Computed properties of BaZnP (C2/m)

The starting structure is a calculated one from the Alexandria database (agm003604282).

We optimised the atoms and lattice with plane-wave r2SCAN in our DFT code, keeping the symmetry. We then ran PBEsol+D3 (GPAW) on the result. For comparison we relaxed it with PBEsol (our DFT code) and the machine-learned potential PET-MAD-S 1.6.

Computing times, on virtual CPUs of a shared AMD EPYC server
Method | k-points | One run
r2SCAN (our DFT code) | 10×10×6 | 2.1 min on 1 CPU
r2SCAN (GPAW) | 10×10×6 | not given
r2SCAN (VASP) | 10×10×6 | not given
PBEsol (our DFT code) | 10×10×6 | 73 s on 1 CPU
PBEsol+D3 (GPAW) | 10×10×6 | not given
r2SCAN+SOC (our DFT code) | 10×10×6 | 68 s on 4 CPUs
PET-MAD-S 1.6 | n/a | under 1 s on 1 CPU
One run is the wall time to compute the 6-atom cell from scratch, at fixed geometry with those k-points, plus any analysis of its bands, orbitals and charges, which differs between methods.

The formation energy's elemental references include orthorhombic P. The density of states is a broadened average over interpolated bands, and can be 20% or more from the value at the Fermi level itself.

The crystal is monoclinic (C2/m). Its primitive cell in extended XYZ format, in Å:
6
Lattice="5.9177 -2.0861 0.0059 5.9177 2.0861 0.0059 -0.1406 0 6.7377" pbc="T T T"
P 1.699 0 5.091
P 9.996 0 1.659
Zn 4.955 0 0.857
Zn 6.74 0 5.892
Ba 1.625 0 1.805
Ba 10.07 0 4.945

At 0 K, PBEsol finds almost no stiffness against one strain.

Property | Method and value
Formation energy (eV/atom) | r2SCAN gives −0.855, PBEsol gives −0.715, PET-MAD-S 1.6 gives −0.879
Volume per atom (Å³) | r2SCAN gives 27.73, PBEsol gives 26.32, PET-MAD-S 1.6 gives 27.66
Bulk modulus (GPa) | PET-MAD-S 1.6 gives 43
Density of states at E_F (states/eV per atom) | r2SCAN gives 0.21, PBEsol gives 0.21, PBEsol+D3 gives 0.31
Highest phonon at Γ (cm⁻¹) | PBEsol gives 289, PET-MAD-S 1.6 gives 284

It has no band gap in r2SCAN.